Relaxed structures: ScF3

In ScF3, one Sc atom in 8 was replaced by Mn, Zr or In. All runs used one cell of 32 atoms, in which the atoms and the lattice relaxed.

Mn substituting for Sc in ScF3 (Pm-3m), 1 in 8, spin-polarized, relaxed in PBE (Quantum ESPRESSO):
{"group": "Pm-3m", "cell": {"a": 8.079}, "sites": [["F", "6e", 0, 0, 0.2437], ["F", "6f", 0.2499, 0.5, 0.5], ["F", "12h", 0, 0.2496, 0.5], ["Mn", "1a", 0, 0, 0], ["Sc", "1b", 0.5, 0.5, 0.5], ["Sc", "3c", 0, 0.5, 0.5], ["Sc", "3d", 0, 0, 0.5]]}

Zr substituting for Sc in ScF3 (Pm-3m), 1 in 8, spin-polarized, relaxed in PBE (Quantum ESPRESSO):
{"group": "Pm-3m", "cell": {"a": 8.175}, "sites": [["F", "6e", 0, 0, 0.2512], ["F", "6f", 0.2503, 0.5, 0.5], ["F", "12h", 0, 0.2501, 0.5], ["Sc", "1b", 0.5, 0.5, 0.5], ["Sc", "3c", 0, 0.5, 0.5], ["Sc", "3d", 0, 0, 0.5], ["Zr", "1a", 0, 0, 0]]}

In substituting for Sc in ScF3 (Pm-3m), 1 in 8, relaxed in PBE (Quantum ESPRESSO):
{"group": "Pm-3m", "cell": {"a": 8.153}, "sites": [["F", "6e", 0, 0, 0.2542], ["F", "6f", 0.25, 0.5, 0.5], ["F", "12h", 0, 0.2502, 0.5], ["In", "1a", 0, 0, 0], ["Sc", "1b", 0.5, 0.5, 0.5], ["Sc", "3c", 0, 0.5, 0.5], ["Sc", "3d", 0, 0, 0.5]]}
